Relaxed structures from a DFT study of Si on O's site in BeO (P63mc)

They can include metastable forms and reference structures, such as a clean host or a free molecule. Learned potentials proposed many of the starting structures, and made any amorphous part.

A periodic cell (Be52O51Si, charge +1, atomic moments summing to 1.9 μB), relaxed in r2SCAN:
104
Lattice="6.7271 6.991 0 -2.6908 9.3213 0 4.0363 2.3303 8.741" pbc="T T T"
Si 6.732 8.539 1.52
O 1.382 3.945 1.645
O 4.026 3.853 1.647
O 0.012 6.201 1.641
O 2.701 6.225 1.644
O 5.328 6.153 1.644
O -1.302 8.482 1.644
O 1.334 8.54 1.641
O 3.969 8.538 1.641
O 0.081 10.853 1.647
O 2.726 10.876 1.646
O 5.364 10.95 1.641
O 4.022 13.227 1.647
Be 2.693 3.089 2.19
Be 4 5.374 2.181
Be 1.375 5.483 2.178
Be 0.03 7.718 2.183
Be 2.64 7.769 2.18
Be 1.421 10.089 2.177
Be 4.056 10.102 2.186
Be 2.694 12.426 2.179
Be 5.355 12.489 2.179
Be 4.029 14.766 2.184
Be 5.065 7.584 2.317
Be -1.025 9.907 2.322
Be 6.73 10.465 2.319
O 2.693 3.099 3.846
O 1.351 5.444 3.824
O 4.032 5.421 3.839
O 0.008 7.757 3.833
O 2.687 7.769 3.827
O 1.362 10.087 3.822
O 4.051 10.093 3.83
O 2.693 12.427 3.837
O 5.385 12.437 3.826
O 4.04 14.762 3.827
O 5.338 7.741 3.881
O 8.12 7.733 3.886
O 6.728 10.149 3.883
Be 6.731 8.544 4.345
Be 1.363 3.905 4.386
Be 4.041 3.874 4.365
Be 2.686 6.222 4.359
Be 5.39 6.187 4.384
Be 1.345 8.54 4.375
Be 4.014 8.555 4.4
Be 0.033 10.867 4.386
Be 2.702 10.862 4.351
Be 5.361 10.894 4.4
Be 4.046 13.209 4.354
Be 6.732 13.202 4.376
Be 5.388 15.499 4.404
O 2.682 6.23 5.994
O 5.404 6.214 6.005
O 1.344 8.545 6.019
O 4.034 8.544 6.028
O 6.733 8.545 5.998
O 9.423 8.525 6.007
O 2.696 10.851 5.989
O 5.374 10.879 6.027
O 8.067 10.887 6.007
O 4.059 13.208 5.992
O 6.735 13.203 6.019
O 5.385 15.518 6.032
O 4.04 3.88 6.057
Be 2.636 3.07 6.482
Be 4.038 5.505 6.473
Be 5.391 7.773 6.543
Be 8.068 7.753 6.546
Be 6.721 10.097 6.541
Be 2.758 12.387 6.468
Be 2.685 7.777 6.555
Be 1.351 10.09 6.551
Be 4.04 10.091 6.556
Be 5.397 12.43 6.555
Be 8.077 12.435 6.551
Be 4.044 14.749 6.558
Be 6.734 14.753 6.562
Be 4.044 3.878 8.14
O 4.039 5.498 8.105
O 9.368 10.063 8.111
O 2.752 12.39 8.102
O 6.723 5.421 8.208
O 2.687 7.778 8.2
O 5.389 7.771 8.192
O 8.065 7.752 8.196
O 4.043 10.089 8.197
O 6.724 10.093 8.189
O 5.402 12.425 8.201
O 8.088 12.424 8.202
O 6.732 14.754 8.209
O 8.074 17.097 8.204
Be 5.391 6.225 8.716
Be 4.042 8.542 8.723
Be 6.729 8.544 8.724
Be 9.404 8.527 8.718
Be 2.704 10.858 8.719
Be 5.385 10.869 8.724
Be 8.059 10.87 8.716
Be 4.059 13.191 8.721
Be 6.743 13.204 8.736
Be 9.419 13.223 8.719
Be 5.381 15.522 8.733
Be 8.069 15.541 8.736

A periodic cell (Be112O111Si, charge +1, atomic moments summing to 1.9 μB), relaxed in r2SCAN:
224
Lattice="-1.3454 11.6517 -4.3705 -9.4179 6.991 4.3705 9.4179 -2.3303 8.741" pbc="T T T"
O -1.347 8.541 -2.719
O -2.745 10.81 -2.717
O 0.054 10.81 -2.717
O -4.119 13.192 -2.716
Be -1.346 10.083 -2.173
Be -3.015 12.242 -2.042
O -0.001 3.172 -0.633
O -1.349 5.453 -0.542
O -2.693 7.773 -0.539
O 0.001 7.774 -0.536
O -4.047 10.088 -0.532
O -1.347 10.102 -0.527
O 1.355 10.088 -0.533
O -5.396 12.425 -0.532
O -2.741 12.399 -0.476
O -6.723 14.756 -0.538
Be -1.353 3.91 -0.019
Be -2.696 6.225 -0.006
Be 0 6.227 -0.005
Be -4.04 8.537 0.001
Be -1.346 8.541 0.001
Be 1.352 8.538 0.004
Be -2.699 10.841 0.041
Be 0.007 10.841 0.04
Be -5.39 10.871 0.004
Be 2.698 10.871 0.005
Be -6.737 13.206 0
Be -4.069 13.215 0.04
Be -8.068 15.526 -0.007
Be -9.401 17.848 -0.019
Si 0.001 1.555 1.533
O -5.384 6.214 1.647
O -2.706 6.242 1.647
O 2.707 6.241 1.65
O -6.708 8.552 1.625
O -4.036 8.55 1.649
O 4.039 8.553 1.648
O -8.058 10.89 1.624
O -9.42 13.205 1.646
O -6.724 13.203 1.649
O -1.346 13.204 1.64
O -8.059 15.509 1.646
O -5.379 15.531 1.649
O -4.039 3.887 1.653
O -1.374 3.965 1.654
O 1.374 3.966 1.655
O 0 6.238 1.654
O -1.346 8.55 1.652
O 1.349 8.551 1.653
O -5.381 10.877 1.653
O -2.693 10.867 1.669
O -0.003 10.866 1.667
O 2.686 10.878 1.651
O -4.044 13.207 1.667
Be -2.704 3.116 2.197
Be 2.703 3.115 2.198
Be -4.04 5.443 2.183
Be 4.041 5.44 2.184
Be -1.376 5.512 2.188
Be 1.376 5.512 2.19
Be -5.369 7.766 2.177
Be -2.696 7.785 2.186
Be 0.001 7.787 2.189
Be 2.698 7.785 2.187
Be -6.723 10.102 2.175
Be -4.042 10.098 2.195
Be -1.347 10.094 2.203
Be 1.346 10.099 2.194
Be 4.024 10.101 2.179
Be -8.069 12.442 2.177
Be -5.386 12.426 2.194
Be -2.692 12.427 2.19
Be 0 12.426 2.19
Be -6.718 14.746 2.184
Be -9.418 14.754 2.183
Be -4.042 14.758 2.197
Be -8.025 17.026 2.187
Be 1.669 0.59 2.328
Be 0 3.482 2.329
O -8.018 7.736 3.737
O 4.051 0.775 3.84
O -2.688 3.106 3.843
O 2.687 3.105 3.844
O 5.382 3.108 3.835
O -6.717 5.428 3.829
O -4.031 5.438 3.833
O 4.031 5.435 3.833
O -1.348 5.453 3.84
O 1.348 5.452 3.841
O -5.369 7.765 3.829
O -2.686 7.773 3.835
O 0 7.773 3.838
O 2.688 7.772 3.837
O 5.372 7.758 3.829
Be -9.417 8.546 3.776
O -6.736 10.094 3.838
O -4.041 10.099 3.841
O -1.349 10.098 3.845
O 1.341 10.099 3.838
O 4.025 10.098 3.831
O -8.07 12.443 3.83
O -5.386 12.425 3.841
O -2.691 12.428 3.837
O -0.001 12.428 3.836
O -6.723 14.76 3.834
O -4.041 14.754 3.837
O 1.395 0.748 3.893
O 0 3.166 3.895
Be 0 1.553 4.364
Be 2.723 1.563 4.41
Be 5.392 1.558 4.373
Be -4.04 3.887 4.37
Be -1.371 3.908 4.41
Be 1.371 3.908 4.411
Be 4.041 3.884 4.37
Be -5.373 6.21 4.364
Be -2.693 6.225 4.374
Be 0 6.227 4.38
Be 2.695 6.222 4.374
Be 5.376 6.204 4.363
Be -6.704 8.539 4.352
Be -4.026 8.547 4.366
Be -1.343 8.548 4.374
Be 1.343 8.549 4.372
Be 4.029 8.543 4.365
Be 6.71 8.527 4.351
Be -8.066 10.9 4.352
Be -5.382 10.876 4.374
Be -2.693 10.877 4.373
Be -0.004 10.876 4.371
Be 2.68 10.875 4.369
Be 5.359 10.871 4.352
Be -6.721 13.215 4.369
Be -4.037 13.201 4.37
Be -1.346 13.202 4.369
Be 1.346 13.2 4.369
Be -5.38 15.536 4.369
Be -2.692 15.521 4.352
O 6.708 -0.768 5.995
O 2.698 1.554 6.038
O 5.383 1.554 6.023
O -1.353 3.889 6.039
O 1.353 3.888 6.039
O 4.035 3.875 6.019
O 6.724 3.886 6.017
O -5.364 6.204 6.022
O -2.685 6.216 6.024
O 0.001 6.214 6.029
O 2.687 6.21 6.024
O 5.365 6.189 6.016
O -6.644 8.53 6.025
O -4.008 8.548 6.017
O -1.338 8.546 6.023
O 1.339 8.543 6.023
O 4.019 8.536 6.022
O -5.38 10.875 6.024
O -2.692 10.878 6.021
O -0.01 10.879 6.019
O 2.661 10.875 6.019
O -4.036 13.201 6.02
O -1.347 13.205 6.02
O 1.345 13.202 6.019
O -2.695 15.517 5.996
Be 6.724 0.782 6.545
Be 8.066 3.121 6.546
Be -4.044 14.748 6.546
Be -1.346 14.751 6.544
Be 4.041 0.776 6.565
Be 0 3.105 6.554
Be 2.699 3.105 6.568
Be 5.382 3.106 6.554
Be -4.023 5.428 6.554
Be -1.345 5.442 6.562
Be 1.345 5.44 6.564
Be 4.028 5.419 6.552
Be 6.723 5.433 6.552
Be 5.334 7.705 6.558
Be -5.303 7.759 6.559
Be -2.674 7.771 6.551
Be 0 7.769 6.555
Be 2.677 7.762 6.551
Be -4.029 10.103 6.556
Be -1.348 10.103 6.552
Be 1.323 10.1 6.551
Be 3.958 10.089 6.558
Be -2.69 12.428 6.554
Be -0.003 12.429 6.553
Be 2.684 12.429 6.553
O 8.019 -1.584 8.108
O 4.041 0.775 8.211
O 6.735 0.774 8.207
O 0 3.101 8.197
O 2.696 3.102 8.208
O 5.385 3.106 8.206
O -4.035 5.434 8.201
O -1.342 5.439 8.215
O 1.343 5.439 8.217
O 4.037 5.431 8.2
O -2.689 7.771 8.197
O 0 7.767 8.213
O 2.69 7.767 8.198
O -1.349 10.105 8.2
O 1.339 10.104 8.2
O -2.692 12.432 8.205
O -0.001 12.433 8.206
O -1.346 14.767 8.207
Be 5.382 1.556 8.742
Be 1.347 3.869 8.722
Be 4.038 3.88 8.738
Be -2.7 6.221 8.722
Be 0 6.216 8.73
Be 2.702 6.217 8.723
Be -1.354 8.556 8.72
Be 1.353 8.554 8.72
Be -2.693 10.879 8.737
Be -0.005 10.879 8.735
Be -1.346 13.204 8.74
O 1.348 3.864 10.365
O 0 6.215 10.43
O -1.359 8.56 10.365
Be -1.409 5.402 10.841
Be 1.409 5.4 10.841
Be 0 7.843 10.841
Be 2.697 3.096 10.917

A periodic cell (Be52O51Si, charge +6), relaxed in HSE06:
104
Lattice="6.7271 6.991 0 -2.6908 9.3213 0 4.0363 2.3303 8.741" pbc="T T T"
O 1.393 3.875 1.606
O 0.031 6.184 1.613
O 2.726 6.209 1.599
O 5.391 6.182 1.604
O -1.342 8.524 1.628
O 1.343 8.543 1.619
O 4.044 8.541 1.621
O 0.046 10.864 1.616
O 2.749 10.859 1.636
O 5.4 10.876 1.615
O 1.366 13.17 1.621
O 4.043 13.211 1.611
Be 4.024 5.356 2.137
Be 1.406 5.471 2.135
Be 0.042 7.699 2.144
Be 2.632 7.745 2.113
Be 1.446 10.092 2.146
Be 4.068 10.096 2.106
Be 2.719 12.417 2.149
Be 5.368 12.496 2.111
Be 2.742 3.091 2.152
Be 5.021 7.524 2.165
Be -0.911 9.853 2.189
Be 6.765 10.529 2.161
Be 4.04 14.728 2.153
O 8.126 7.742 3.739
O 5.421 7.754 3.706
O 6.763 10.068 3.705
O 2.726 3.088 3.82
O 1.369 5.417 3.786
O 4.051 5.416 3.801
O 2.663 7.73 3.766
O 0.017 7.753 3.794
O 1.393 10.084 3.806
O 2.722 12.407 3.821
O 5.407 12.471 3.769
O 4.049 14.749 3.81
O 4.135 10.047 3.896
Si 6.796 8.503 4.185
Be 4.078 3.866 4.341
Be 2.699 6.191 4.334
Be 1.33 8.531 4.346
Be 3.858 8.505 4.259
Be 5.341 11.049 4.256
Be 4.04 13.198 4.339
Be 6.774 13.205 4.339
Be 1.503 3.957 4.369
Be 5.387 6.045 4.371
Be 0.163 10.914 4.377
Be 2.694 10.889 4.359
Be 5.413 15.358 4.385
Be 5.173 9.445 5.528
O 6.549 8.644 5.804
O 4.04 3.877 6.04
O 2.704 6.228 5.975
O 5.39 6.189 5.972
O 1.352 8.542 5.986
O 9.406 8.525 5.977
O 4.051 8.558 5.972
O 2.663 10.892 6
O 5.385 10.859 5.974
O 8.099 10.881 5.972
O 4.058 13.198 5.984
O 6.744 13.189 5.98
O 5.389 15.524 5.979
Be 2.682 3.078 6.513
Be 4.018 5.451 6.496
Be 1.349 10.077 6.546
Be 2.727 12.441 6.503
Be 8.096 12.46 6.534
Be 6.762 14.72 6.544
Be 5.302 7.593 6.63
Be 8.304 7.609 6.63
Be 2.615 7.733 6.559
Be 6.833 10.272 6.636
Be 5.399 12.519 6.563
Be 4.057 14.731 6.551
Be 3.826 10.219 6.732
Be 4.05 3.881 8.2
O 4.052 5.436 8.17
O 6.744 5.422 8.171
O 2.708 7.764 8.166
O 5.399 7.752 8.166
O 8.088 7.752 8.159
O 4.026 10.104 8.23
O 6.747 10.097 8.172
O 9.428 10.088 8.176
O 2.703 12.424 8.184
O 5.401 12.419 8.17
O 8.095 12.42 8.17
O 6.743 14.745 8.17
O 8.078 17.085 8.172
Be 5.422 6.184 8.7
Be 4.04 8.525 8.724
Be 6.752 8.529 8.699
Be 9.439 8.524 8.697
Be 2.658 10.876 8.737
Be 5.39 10.89 8.729
Be 8.097 10.891 8.698
Be 4.064 13.205 8.692
Be 6.754 13.204 8.709
Be 9.423 13.205 8.675
Be 5.402 15.496 8.721
Be 8.073 15.527 8.707

A periodic cell (Be52O51Si, charge +5, net moment 1 μB), relaxed in HSE06:
104
Lattice="6.7271 6.991 0 -2.6908 9.3213 0 4.0363 2.3303 8.741" pbc="T T T"
Be -1.372 8.541 0.002
O 1.381 3.87 1.608
O 0.028 6.197 1.615
O 2.715 6.2 1.602
O 5.392 6.191 1.607
O -1.34 8.531 1.631
O 1.355 8.54 1.619
O 4.05 8.537 1.621
O 0.037 10.863 1.619
O 2.737 10.857 1.636
O 5.402 10.872 1.618
O 1.367 13.181 1.622
O 4.048 13.205 1.615
Be 2.735 3.094 2.147
Be 4.032 5.387 2.142
Be 1.381 5.45 2.14
Be 5.218 7.638 2.096
Be 0.035 7.731 2.147
Be 2.656 7.737 2.115
Be -1.116 9.974 2.123
Be 4.064 10.093 2.102
Be 6.76 10.3 2.092
Be 5.388 12.477 2.115
Be 1.413 10.085 2.151
Be 2.717 12.417 2.151
Be 4.043 14.732 2.15
O 5.37 7.733 3.75
O 6.756 10.122 3.75
O 2.718 3.085 3.816
O 1.366 5.423 3.794
O 4.044 5.412 3.804
O 2.659 7.727 3.771
O 8.154 7.724 3.784
O 0.02 7.754 3.8
O 1.398 10.082 3.812
O 2.722 12.408 3.819
O 5.404 12.48 3.775
O 4.047 14.756 3.811
O 4.135 10.048 3.889
Si 6.782 8.51 4.091
Be 3.882 8.489 4.233
Be 5.365 11.039 4.232
Be 4.07 3.864 4.337
Be 2.696 6.188 4.334
Be 1.335 8.531 4.345
Be 4.04 13.204 4.338
Be 6.771 13.211 4.339
Be 1.481 3.952 4.362
Be 5.377 6.064 4.364
Be 0.148 10.901 4.371
Be 2.698 10.885 4.356
Be 5.417 15.387 4.377
Be 5.196 9.432 5.509
O 6.568 8.633 5.768
O 4.043 3.876 6.017
O 2.708 6.226 5.982
O 5.389 6.179 5.979
O 1.354 8.541 5.991
O 9.414 8.53 5.985
O 4.058 8.563 5.977
O 5.386 10.85 5.979
O 2.665 10.892 6.002
O 8.108 10.885 5.98
O 4.056 13.194 5.988
O 6.744 13.188 5.985
O 5.392 15.521 5.987
Be 2.702 3.088 6.516
Be 4.021 5.434 6.504
Be 1.347 10.079 6.547
Be 2.713 12.445 6.509
Be 8.098 12.458 6.538
Be 4.058 14.728 6.55
Be 6.758 14.725 6.546
Be 5.315 7.596 6.617
Be 8.273 7.632 6.61
Be 2.626 7.735 6.557
Be 6.84 10.251 6.622
Be 5.398 12.507 6.56
Be 3.844 10.212 6.716
O 4.052 5.433 8.177
O 6.746 5.422 8.173
O 2.71 7.764 8.168
O 5.401 7.753 8.162
O 8.086 7.754 8.158
O 4.029 10.104 8.228
O 6.749 10.091 8.168
O 9.432 10.088 8.18
O 2.705 12.423 8.187
O 5.4 12.417 8.171
O 8.094 12.42 8.175
O 6.743 14.745 8.175
O 8.08 17.083 8.175
Be 4.052 3.879 8.34
Be 5.422 6.188 8.708
Be 4.042 8.528 8.73
Be 6.75 8.527 8.709
Be 9.438 8.522 8.704
Be 5.393 10.886 8.735
Be 8.095 10.887 8.705
Be 4.067 13.204 8.703
Be 6.75 13.202 8.715
Be 9.423 13.207 8.688
Be 5.402 15.501 8.724
Be 8.076 15.526 8.713

A periodic cell (Be52O51Si, charge +4), relaxed in HSE06:
104
Lattice="6.7271 6.991 0 -2.6908 9.3213 0 4.0363 2.3303 8.741" pbc="T T T"
Be 1.403 3.909 0.028
Be 0.019 6.205 0.034
Be 2.703 6.202 0.034
Be 5.388 6.153 0.027
Be -1.311 8.45 0.041
Be 1.349 8.529 0.034
Be 0.096 10.888 0.048
Be 2.69 10.883 0.028
Be 1.365 13.201 0.034
Be 4.042 13.198 0.033
Be 3.961 8.53 0.11
Be 5.359 10.948 0.113
Si 0.106 1.493 0.453
O 1.358 3.871 1.699
O 4.036 3.877 1.73
O 0.009 6.204 1.683
O 2.71 6.207 1.702
O 5.384 6.209 1.695
O -1.33 8.525 1.675
O 1.355 8.534 1.678
O 4.034 8.547 1.711
O 0.024 10.872 1.702
O 2.723 10.861 1.663
O 5.382 10.879 1.715
O 4.042 13.204 1.678
Be 2.699 3.091 2.21
Be 4.033 5.425 2.191
Be 1.352 5.467 2.202
Be 0.031 7.742 2.223
Be 2.663 7.764 2.233
Be 1.404 10.071 2.213
Be 2.724 12.409 2.202
Be 5.376 12.466 2.24
Be 4.059 14.734 2.221
Be 5.214 7.671 2.296
Be -1.18 9.983 2.281
Be 4.035 10.105 2.267
Be 6.728 10.315 2.311
O 8.07 7.746 3.841
O 5.408 7.789 3.843
O 1.333 5.446 3.853
O 0.014 7.769 3.866
O 2.702 7.764 3.872
O 1.377 10.073 3.85
O 4.043 10.096 3.891
O 6.734 10.107 3.865
O 2.707 12.413 3.865
O 5.38 12.427 3.877
O 4.069 14.743 3.853
O 2.692 3.087 3.99
O 4.06 5.447 3.988
Be 4.092 3.854 4.235
Be 2.62 6.254 4.345
Be 1.289 3.94 4.363
Be 5.522 6.271 4.355
Be 1.359 8.53 4.416
Be 4.034 8.558 4.427
Be 6.746 8.555 4.404
Be 0.024 10.731 4.351
Be 2.704 10.857 4.417
Be 5.36 10.886 4.434
Be 4.05 13.197 4.411
Be 6.695 13.227 4.388
Be 5.401 15.501 4.419
Be 2.665 3.003 5.807
Be 4.112 5.515 5.801
O 5.446 6.248 5.996
O 6.749 8.557 6.046
O 6.693 13.222 6.039
O 6.735 17.795 5.994
O 3.973 3.921 6.105
O 2.692 6.173 6.052
O 1.367 8.526 6.064
O 4.047 8.533 6.059
O 2.686 10.891 6.07
O 5.397 10.874 6.066
O 8.107 10.897 6.052
O 4.008 13.202 6.07
O 5.387 15.528 6.058
Be 7.975 12.49 6.506
Be 2.711 7.779 6.608
Be 5.398 7.785 6.586
Be 8.069 7.75 6.585
Be 1.365 10.076 6.587
Be 4.048 10.092 6.588
Be 6.723 10.083 6.607
Be 2.702 12.416 6.58
Be 5.366 12.421 6.587
Be 4.057 14.752 6.59
Be 6.73 14.775 6.591
Be 2.936 4.523 7.35
O 5.395 7.745 8.239
O 8.092 7.769 8.245
O 4.053 10.082 8.236
O 5.41 12.419 8.241
O 8.177 12.37 8.176
O 6.74 14.746 8.248
O 8.079 17.09 8.243
O 6.736 5.429 8.255
O 2.708 7.752 8.25
O 6.749 10.086 8.251
O 2.702 12.427 8.293
O 3.995 5.326 8.375
O 9.495 10.192 8.371

A periodic cell (Be52O51Si, charge +3, net moment 1 μB), relaxed in HSE06:
104
Lattice="6.7271 6.991 0 -2.6908 9.3213 0 4.0363 2.3303 8.741" pbc="T T T"
Be 1.391 3.885 0.049
Be 0.012 6.202 0.033
Be 2.693 6.197 0.026
Be 5.38 6.173 0.011
Be -1.324 8.473 0.039
Be 1.343 8.528 0.032
Be 2.693 10.874 0.027
Be 1.36 13.197 0.033
Be 4.04 13.196 0.032
Be 3.971 8.512 0.085
Be 0.067 10.878 0.067
Be 5.36 10.929 0.121
Si 0.096 1.476 0.643
O 1.387 3.914 1.713
O 4.047 3.883 1.724
O 0.004 6.217 1.682
O 2.704 6.213 1.694
O 5.362 6.18 1.684
O 1.346 8.536 1.676
O 3.977 8.548 1.694
O -1.338 8.562 1.677
O 0.132 10.882 1.718
O 2.751 10.869 1.663
O 5.402 10.876 1.727
O 4.053 13.208 1.678
Be 2.718 3.096 2.207
Be 4.031 5.431 2.178
Be 1.354 5.48 2.203
Be 5.263 7.72 2.199
Be 0.017 7.764 2.219
Be 2.661 7.768 2.222
Be 1.438 10.074 2.218
Be 2.732 12.415 2.198
Be 5.383 12.461 2.241
Be 4.051 14.754 2.209
Be -1.148 10.075 2.259
Be 4.049 10.091 2.254
Be 6.772 10.282 2.302
O 5.406 7.792 3.814
O 8.084 7.759 3.84
O 4.065 14.749 3.849
O 1.33 5.452 3.854
O 0.011 7.773 3.866
O 2.697 7.766 3.867
O 1.388 10.074 3.862
O 4.046 10.095 3.887
O 6.736 10.106 3.862
O 2.707 12.416 3.867
O 5.379 12.431 3.88
O 2.698 3.092 3.979
O 4.052 5.445 3.991
Be 4.084 3.849 4.241
Be 2.615 6.26 4.343
Be 5.51 6.282 4.332
Be 1.295 3.934 4.359
Be 1.359 8.533 4.415
Be 6.742 8.549 4.383
Be 4.043 8.55 4.406
Be 0.031 10.754 4.351
Be 2.709 10.859 4.421
Be 5.364 10.883 4.424
Be 4.047 13.202 4.413
Be 6.699 13.227 4.394
Be 5.4 15.514 4.405
Be 4.097 5.519 5.788
Be 2.642 3.004 5.9
O 2.688 6.188 6.038
O 5.438 6.246 5.99
O 6.739 8.549 6.035
O 8.073 10.891 6.022
O 6.701 13.215 6.044
O 6.732 17.789 5.996
O 3.972 3.927 6.116
O 1.363 8.524 6.063
O 4.044 8.532 6.051
O 2.682 10.891 6.074
O 5.386 10.872 6.06
O 4.002 13.199 6.076
O 5.382 15.523 6.054
Be 7.996 12.468 6.521
Be 8.058 7.744 6.58
Be 2.708 7.772 6.603
Be 5.391 7.779 6.583
Be 1.363 10.071 6.591
Be 4.043 10.089 6.588
Be 6.712 10.079 6.593
Be 2.695 12.413 6.62
Be 5.366 12.419 6.591
Be 4.048 14.749 6.592
Be 6.728 14.767 6.591
Be 3.055 4.468 7.435
O 2.704 7.742 8.25
O 5.383 7.731 8.236
O 8.08 7.76 8.234
O 4.044 10.079 8.235
O 6.731 10.079 8.235
O 5.401 12.417 8.239
O 8.165 12.372 8.181
O 6.736 14.742 8.246
O 8.074 17.081 8.239
O 6.728 5.423 8.255
O 9.462 10.156 8.29
O 2.669 12.409 8.312
O 3.989 5.303 8.438

A periodic cell (Be52O51Si, charge +2), relaxed in HSE06:
104
Lattice="6.7271 6.991 0 -2.6908 9.3213 0 4.0363 2.3303 8.741" pbc="T T T"
Be -0.002 6.191 0.013
Be 2.699 6.194 0.009
Be 5.39 6.205 0.009
Be 1.355 8.519 0.004
Be 4.021 8.54 0.006
Be 2.689 10.873 0.019
Be 1.357 13.198 0.013
Be 4.021 13.218 0.005
Be 5.294 10.914 0.059
Si 0.244 2.044 1.259
O -1.297 8.495 1.629
O 1.238 3.687 1.681
O 4.012 3.894 1.674
O 0.001 6.192 1.667
O 2.672 6.178 1.669
O 5.373 6.293 1.667
O 1.35 8.518 1.656
O 3.969 8.558 1.655
O 0.156 10.846 1.657
O 2.697 10.893 1.666
O 5.226 11.069 1.685
O 3.983 13.289 1.657
Be -1.112 9.976 2.15
Be 2.737 3.042 2.227
Be 4.031 5.438 2.196
Be 1.328 5.488 2.226
Be 0.025 7.741 2.193
Be 2.657 7.756 2.196
Be 1.423 10.064 2.201
Be 3.993 10.125 2.211
Be 2.684 12.444 2.19
Be 5.303 12.563 2.21
Be 4.03 14.821 2.185
Be 5.213 7.801 2.271
Be 6.413 10.473 2.483
O 1.341 5.429 3.839
O 0.002 7.764 3.843
O 2.689 7.756 3.846
O 8.075 7.777 3.79
O 1.352 10.078 3.843
O 4.036 14.784 3.832
O 2.69 3.103 3.868
O 4.039 5.428 3.876
O 5.368 7.78 3.857
O 4.035 10.097 3.853
O 2.684 12.432 3.859
O 5.372 12.451 3.854
O 6.684 10.163 3.966
Be 4.04 3.864 4.327
Be 1.342 3.9 4.41
Be 2.676 6.223 4.363
Be 5.403 6.225 4.36
Be 1.343 8.533 4.385
Be 4.02 8.551 4.402
Be 6.725 8.551 4.372
Be 0.004 10.847 4.361
Be 2.684 10.849 4.359
Be 4.044 13.235 4.358
Be 6.717 13.216 4.394
Be 5.386 15.539 4.37
Be 5.318 10.912 4.471
O 2.692 6.203 6.034
O 5.389 6.202 6.033
O 1.347 8.528 6.032
O 4.04 8.52 6.04
O 6.727 8.528 6.029
O 9.406 8.514 6.005
O 2.7 10.823 5.987
O 8.057 10.874 6.038
O 4.079 13.213 5.991
O 6.743 13.199 6.035
O 5.384 15.528 6.023
O 4.04 3.868 6.146
O 5.36 10.876 6.072
Be 4.038 5.477 6.324
Be 2.855 12.325 6.447
Be 9.299 10.016 6.5
Be 1.344 10.073 6.55
Be 8.065 7.74 6.567
Be 2.686 7.771 6.572
Be 5.387 7.765 6.566
Be 4.039 10.06 6.579
Be 6.704 10.081 6.571
Be 5.413 12.427 6.577
Be 8.064 12.425 6.58
Be 4.063 14.745 6.554
Be 6.731 14.753 6.568
Be 4.086 3.738 7.818
O 2.789 12.341 8.05
O 6.732 5.411 8.217
O 2.691 7.748 8.216
O 5.378 7.716 8.232
O 8.078 7.754 8.223
O 4.052 10.053 8.213
O 6.735 10.069 8.215
O 9.419 10.067 8.165
O 5.413 12.409 8.211
O 8.08 12.418 8.225
O 6.727 14.752 8.221
O 8.074 17.088 8.2
O 4.042 5.279 8.416
Be 5.44 6.203 8.726
Be 2.713 10.832 8.718
Be 4.086 13.168 8.732

A periodic cell (Be52O51Si, charge +1, net moment 3 μB), relaxed in HSE06:
104
Lattice="6.7271 6.991 0 -2.6908 9.3213 0 4.0363 2.3303 8.741" pbc="T T T"
Si 6.733 8.548 1.534
O 1.379 3.945 1.649
O 4.029 3.857 1.647
O 0.014 6.204 1.641
O 2.698 6.223 1.645
O 5.328 6.154 1.648
O -1.3 8.482 1.645
O 1.337 8.535 1.641
O 3.967 8.536 1.643
O 0.08 10.851 1.649
O 2.721 10.874 1.646
O 5.365 10.95 1.645
O 4.024 13.224 1.645
Be 2.699 3.092 2.187
Be 4 5.376 2.183
Be 1.375 5.482 2.181
Be 0.031 7.718 2.185
Be 2.64 7.767 2.183
Be 1.418 10.086 2.178
Be 4.051 10.104 2.187
Be 2.695 12.425 2.178
Be 5.357 12.489 2.179
Be 4.03 14.758 2.186
Be 5.054 7.579 2.32
Be -1.016 9.901 2.323
Be 6.73 10.473 2.322
O 2.692 3.095 3.843
O 1.35 5.442 3.826
O 4.031 5.42 3.842
O 0.008 7.758 3.836
O 2.686 7.768 3.83
O 1.363 10.089 3.825
O 4.052 10.094 3.832
O 2.693 12.424 3.837
O 5.384 12.438 3.828
O 4.04 14.766 3.829
O 5.338 7.74 3.878
O 8.119 7.734 3.881
O 6.73 10.147 3.881
Be 1.364 3.903 4.387
Be 4.04 3.871 4.359
Be 2.684 6.221 4.358
Be 5.388 6.189 4.386
Be 1.346 8.54 4.375
Be 6.73 8.541 4.358
Be 4.014 8.554 4.399
Be 0.031 10.865 4.388
Be 2.702 10.862 4.353
Be 5.364 10.894 4.398
Be 4.044 13.212 4.351
Be 6.732 13.203 4.373
Be 5.389 15.502 4.404
O 2.683 6.228 5.993
O 5.397 6.214 6.007
O 1.343 8.545 6.018
O 4.034 8.544 6.026
O 6.733 8.546 6.007
O 9.425 8.527 6.008
O 2.7 10.855 5.991
O 5.375 10.879 6.025
O 8.067 10.884 6.007
O 4.059 13.204 5.99
O 6.737 13.202 6.017
O 5.383 15.518 6.032
O 4.04 3.88 6.054
Be 2.637 3.071 6.483
Be 4.035 5.503 6.48
Be 5.39 7.774 6.543
Be 8.07 7.752 6.544
Be 1.353 10.091 6.548
Be 6.72 10.098 6.545
Be 2.758 12.389 6.471
Be 8.077 12.434 6.549
Be 2.685 7.777 6.551
Be 4.042 10.09 6.555
Be 5.399 12.429 6.552
Be 4.042 14.747 6.551
Be 6.733 14.752 6.559
Be 4.043 3.881 8.133
O 4.039 5.494 8.108
O 9.372 10.065 8.11
O 2.749 12.394 8.103
O 6.721 5.423 8.201
O 8.066 7.749 8.193
O 2.688 7.781 8.195
O 5.39 7.771 8.191
O 4.043 10.089 8.196
O 6.724 10.092 8.192
O 5.402 12.425 8.198
O 8.089 12.426 8.201
O 6.732 14.757 8.204
O 8.073 17.096 8.201
Be 5.392 6.227 8.717
Be 4.043 8.541 8.723
Be 6.731 8.542 8.724
Be 9.402 8.525 8.717
Be 2.705 10.858 8.716
Be 5.384 10.87 8.723
Be 8.058 10.871 8.714
Be 4.062 13.194 8.719
Be 6.742 13.206 8.734
Be 9.417 13.228 8.718
Be 5.38 15.52 8.733
Be 8.07 15.54 8.734
